Relaxed structures: In4Al2P3As3

One point defect at a time was put into In4Al2P3As3: P vacancy; As vacancy (site 1 of 3); P-on-As antisite (site 2 of 3). The perfect cell has 24 atoms. Its lattice was held, and the atoms relaxed.

In4Al2P3As3 (R3), relaxed in SOGGA (VASP):
{"group": "R3", "cell": {"a": 7.104, "c": 20.297}, "sites": [["Al", "3a", 0, 0, 0.1659], ["Al", "3a", 0, 0, 0.828], ["As", "3a", 0, 0, 0.2877], ["As", "3a", 0, 0, 0.6258], ["As", "3a", 0, 0, 0.9492], ["In", "3a", 0, 0, 0.498], ["In", "9b", 0.0019, 0.6737, 0.0035], ["P", "9b", 0.0184, 0.682, 0.7953]]}

A neutral P vacancy in In4Al2P3As3 (R3), 24-atom cell, relaxed in r2SCAN (VASP):
23
Lattice="-7.1412 0 0 3.5706 -6.1845 0 3.5706 -2.0615 13.6266" pbc="T T T"
In -2.371 -4.086 0.066
In -5.934 -1.982 0.087
As -3.426 -1.813 0.695
As 0.111 -4.208 0.885
As 3.434 -6.118 0.957
In -3.502 -1.962 3.347
Al 3.548 -6.137 3.442
Al 0.039 -4.123 3.394
P 1.094 -2.033 4.12
P -2.297 -4.186 4.157
P 1.272 -6.024 4.275
In 1.187 -2.036 6.7
In -2.396 -4.158 6.761
In 1.2 -6.209 6.854
As -0.004 -4.103 7.822
As 3.596 -6.229 7.856
As -3.613 -2.103 7.86
Al -0.337 -4.53 10.168
Al -3.527 -2.084 10.364
In 3.589 -6.39 10.565
P 0.997 -6.221 11.092
P -2.398 -4.021 11.119
In 4.901 -8.103 12.858

A neutral P vacancy in In4Al2P3As3 (R3), 24-atom cell, relaxed in PBEsol (GPAW):
23
Lattice="-7.1184 0 0 3.5592 -6.1647 0 3.5592 -2.0549 13.5675" pbc="T T T"
In -2.372 -4.122 0.062
In 1.168 -2.016 0.094
As -3.434 -1.843 0.687
As 0.116 -4.283 0.839
As 3.344 -6.135 0.909
In -3.493 -1.962 3.339
Al 3.506 -6.125 3.419
Al 0.029 -4.138 3.363
P -2.303 -4.176 4.139
P 1.086 -2.038 4.069
P 1.247 -6.021 4.29
In 1.175 -2.05 6.639
In -2.365 -4.123 6.75
In 1.183 -6.16 6.868
As 3.601 -6.205 7.799
As 0.005 -4.055 7.849
As -3.617 -2.084 7.825
Al -0.155 -4.277 10.294
Al -3.542 -2.061 10.334
In 3.612 -6.303 10.475
P 1.047 -6.187 11.053
P -2.374 -4.001 11.088
In 1.278 -2.014 12.672

A neutral P vacancy in In4Al2P3As3 (R3), 24-atom cell, relaxed in SOGGA (VASP):
23
Lattice="-7.1041 0 0 3.5521 -6.1524 0 3.5521 -2.0508 13.5314" pbc="T T T"
In -2.374 -4.136 0.06
In 1.153 -2.024 0.099
As -3.432 -1.852 0.686
As 0.116 -4.305 0.825
As 3.307 -6.136 0.901
Al 0.027 -4.139 3.345
In -3.482 -1.958 3.335
Al 3.491 -6.114 3.408
P 1.079 -2.039 4.042
P -2.297 -4.173 4.125
P 1.242 -6.006 4.289
In 1.166 -2.053 6.606
In -2.348 -4.108 6.734
In 1.179 -6.132 6.867
As 3.603 -6.19 7.775
As -3.614 -2.075 7.799
As 0.009 -4.032 7.86
Al -0.11 -4.201 10.32
Al -3.528 -2.051 10.297
In 3.608 -6.271 10.442
P 1.046 -6.167 11.021
P -2.359 -3.983 11.062
In 1.259 -2.044 12.6

A neutral As vacancy (site 1 of 3) in In4Al2P3As3 (R3), 24-atom cell, relaxed in r2SCAN (VASP):
23
Lattice="-7.1412 0 0 3.5706 -6.1845 0 3.5706 -2.0615 13.6266" pbc="T T T"
As 3.571 -6.184 0.938
As -3.571 -2.061 0.884
As 0 -4.123 0.999
Al 3.571 -6.184 3.423
Al 0 -4.123 3.546
In -3.571 -2.061 3.567
P 1.299 -6.062 4.247
P -2.329 -4.278 4.247
P 1.03 -2.028 4.247
In 1.594 -6.159 6.891
In -2.561 -4.486 6.891
In 0.966 -1.724 6.891
As -3.571 -2.061 7.647
As 0 -4.123 7.706
Al -3.571 -2.061 10.115
Al 0 -4.123 10.159
In 3.571 -6.184 10.255
P 1.064 -6.192 10.923
P -2.324 -4.01 10.923
P 1.26 -2.167 10.923
In 4.762 -8.229 13.542
In 1.204 -6.195 13.542
In 4.745 -4.13 13.542

A neutral As vacancy (site 1 of 3) in In4Al2P3As3 (R3), 24-atom cell, relaxed in PBEsol (GPAW):
23
Lattice="-7.1184 0 0 3.5592 -6.1647 0 3.5592 -2.0549 13.5675" pbc="T T T"
As 3.559 -6.165 0.913
As -3.559 -2.055 0.88
As 0 -4.11 1.012
Al 3.559 -6.165 3.404
Al 0 -4.11 3.561
In -3.559 -2.055 3.559
P 1.296 -6.057 4.252
P -2.334 -4.259 4.252
P 1.038 -2.014 4.252
In 1.601 -6.145 6.881
In -2.562 -4.479 6.881
In 0.962 -1.706 6.881
As -3.559 -2.055 7.607
As 0 -4.11 7.656
In 3.559 -6.165 10.112
Al 0 -4.11 10.118
Al -3.559 -2.055 10.081
P 1.079 -6.17 10.87
P -2.324 -4.014 10.87
P 1.245 -2.145 10.87
In 4.738 -8.194 13.472
In 1.213 -6.171 13.472
In 4.727 -4.13 13.472

A neutral As vacancy (site 1 of 3) in In4Al2P3As3 (R3), 24-atom cell, relaxed in SOGGA (VASP):
23
Lattice="-7.1041 0 0 3.5521 -6.1524 0 3.5521 -2.0508 13.5314" pbc="T T T"
As 3.552 -6.152 0.91
As -3.552 -2.051 0.878
As 0 -4.102 1.022
Al 3.552 -6.152 3.395
Al 0 -4.102 3.563
In -3.552 -2.051 3.554
P 1.296 -6.044 4.247
P -2.33 -4.253 4.247
P 1.034 -2.008 4.247
In 1.598 -6.132 6.869
In -2.558 -4.47 6.869
In 0.96 -1.702 6.869
As 0 -4.102 7.638
As -3.552 -2.051 7.589
In 3.552 -6.152 10.042
Al 0 -4.102 10.097
Al -3.552 -2.051 10.059
P 1.082 -6.158 10.835
P -2.322 -4.01 10.835
P 1.24 -2.137 10.835
In 4.726 -8.174 13.43
In 1.215 -6.158 13.43
In 4.716 -4.125 13.43

A neutral P-on-As antisite (site 2 of 3) in In4Al2P3As3 (R3), 24-atom cell, relaxed in r2SCAN (VASP):
24
Lattice="-7.1412 0 0 3.5706 -6.1845 0 3.5706 -2.0615 13.6266" pbc="T T T"
As -3.571 -2.061 0.833
P 0 -4.123 0.941
As 3.571 -6.184 1.027
Al 0 -4.123 3.354
In -3.571 -2.061 3.442
Al 3.571 -6.184 3.493
P 1.237 -6.054 4.168
P -2.291 -4.228 4.168
P 1.054 -2.086 4.168
In 1.153 -6.149 6.738
In -2.331 -4.109 6.738
In 1.178 -2.111 6.738
As 3.571 -6.184 7.633
As -3.571 -2.061 7.757
As 0 -4.123 7.862
In 3.571 -6.184 10.241
Al 0 -4.123 10.333
Al -3.571 -2.061 10.251
P 1.07 -6.202 11.016
P -2.335 -4.01 11.016
P 1.265 -2.157 11.016
In 4.774 -8.191 13.587
In 1.231 -6.223 13.587
In 4.707 -4.139 13.587

A neutral P-on-As antisite (site 2 of 3) in In4Al2P3As3 (R3), 24-atom cell, relaxed in PBEsol (GPAW):
24
Lattice="-7.1184 0 0 3.5592 -6.1647 0 3.5592 -2.0549 13.5675" pbc="T T T"
As -3.559 -2.055 0.825
P 0 -4.11 0.93
As 3.559 -6.165 1.019
Al 0 -4.11 3.34
In -3.559 -2.055 3.427
Al 3.559 -6.165 3.489
P 1.225 -6.044 4.152
P -2.288 -4.204 4.152
P 1.063 -2.081 4.152
In 1.147 -6.129 6.706
In -2.323 -4.093 6.706
In 1.175 -2.107 6.706
As 3.559 -6.165 7.594
As -3.559 -2.055 7.718
As 0 -4.11 7.827
In 3.559 -6.165 10.195
Al -3.559 -2.055 10.21
Al 0 -4.11 10.302
P 1.079 -6.183 10.972
P -2.335 -4.008 10.972
P 1.256 -2.138 10.972
In 4.758 -8.162 13.527
In 1.23 -6.204 13.527
In 4.689 -4.128 13.527

A neutral P-on-As antisite (site 2 of 3) in In4Al2P3As3 (R3), 24-atom cell, relaxed in SOGGA (VASP):
24
Lattice="-7.1041 0 0 3.5521 -6.1524 0 3.5521 -2.0508 13.5314" pbc="T T T"
As -3.552 -2.051 0.82
P 0 -4.102 0.927
As 3.552 -6.152 1.023
Al 0 -4.102 3.329
In -3.552 -2.051 3.418
Al 3.552 -6.152 3.487
P 1.222 -6.03 4.138
P -2.282 -4.195 4.138
P 1.059 -2.079 4.138
In 1.142 -6.115 6.686
In -2.315 -4.084 6.686
In 1.173 -2.106 6.686
As 3.552 -6.152 7.57
As -3.552 -2.051 7.698
As 0 -4.102 7.815
In 3.552 -6.152 10.167
Al -3.552 -2.051 10.183
Al 0 -4.102 10.284
P 1.076 -6.172 10.941
P -2.331 -3.999 10.941
P 1.255 -2.134 10.941
In 4.75 -8.143 13.489
In 1.229 -6.195 13.489
In 4.677 -4.119 13.489
